Crystal record: NbCdGa2 (P4/mmm)

This crystal was built from HfZnGa2 (P4/mmm) by replacing Zn by Cd, then replacing Hf by Nb.

We optimised the atoms and lattice with plane-wave r2SCAN in our DFT code, keeping the symmetry. We then ran RPA@r2SCAN (VASP) on the result. For comparison we relaxed it with the hybrid HSE06 (our DFT code) and PBEsol (our DFT code).

Computing times, on virtual CPUs of a shared Intel Xeon server
Method | k-points | One run
r2SCAN (our DFT code) | 9×9×9 | 57 s on 1 CPU
r2SCAN (VASP) | 9×9×9 | not given
PBEsol (our DFT code) | 9×9×9 | 50 s on 1 CPU
MS2 (GPAW) | 9×9×9 | not given
MS-PBEl (VASP) | 9×9×9 | not given
HSE06 (our DFT code) | 7×7×7 | 61 s on 2 CPUs
RPA@r2SCAN (VASP) | n/a | not given
PBEsol+DMFT (w2dynamics) | 14×12×12 | not given
One run is the wall time to compute the 4-atom cell from scratch, at fixed geometry with those k-points, plus any analysis of its bands, orbitals and charges, which differs between methods. The RPA's time for a cell covers about twenty starts of its program, on the primitive cell and several k-meshes, which count as one run. DMFT's k-points and times are for primitive cells, which can have fewer atoms, and one run covers its bands and all the iterations of its loop.

The RPA's numerical error is about 5 meV per atom in a crystal with a clear gap and 15 in one without, or at times three times that, so it doesn't resolve smaller differences. The Fermi velocity is from interpolated bands, which at times puts it 10 to 20% too low. HSE06 tends to make a metal's bands too wide and its moments too large, so a GGA is often nearer to measurement. The density of states is a broadened average over interpolated bands, and can be 20% or more from the value at the Fermi level itself.

The crystal is tetragonal (P4/mmm). Its primitive cell in extended XYZ format, in Å:
4
Lattice="-4.189 0 0.0001 0 -4.189 0.0001 0.0001 0.0001 3.8769" pbc="T T T"
Cd -2.095 -2.095 0
Ga 0 -2.094 1.938
Ga -2.094 0 1.938
Nb 0 0 0

Property | r2SCAN | HSE06 | PBEsol | RPA@r2SCAN
Formation energy (eV/atom) | −0.071 | −0.088 | −0.099 | −0.095
Volume per atom (Å³) | 17.01 | 17.07 | 16.67 | n/a
Bulk modulus (GPa) | n/a | 119 | n/a | n/a
Density of states at E_F (states/eV per atom) | 0.56 | 0.46 | 0.66 | n/a
Highest phonon at Γ (cm⁻¹) | 211 | 210 | 216 | n/a
Mean Fermi velocity (10⁵ m/s) | 4.8 | 5.4 | 4.2 | n/a

It has no band gap in r2SCAN, and the states at the Fermi level are mainly Nb d. It has none in HSE06 either. Dynamical mean-field theory (PBEsol+DMFT in w2dynamics; U = 3 eV and J = 0.48 eV on Nb d) describes the paramagnet at 600 K. Such results depend on U and J. The paramagnet is a Fermi liquid. It has a mass enhancement of 1.1 and no large unscreened d moment.

At 0 K, r2SCAN finds no imaginary vibration at the zone centre, though the machine-learned potential PET-OMat-S finds almost no stiffness against one strain.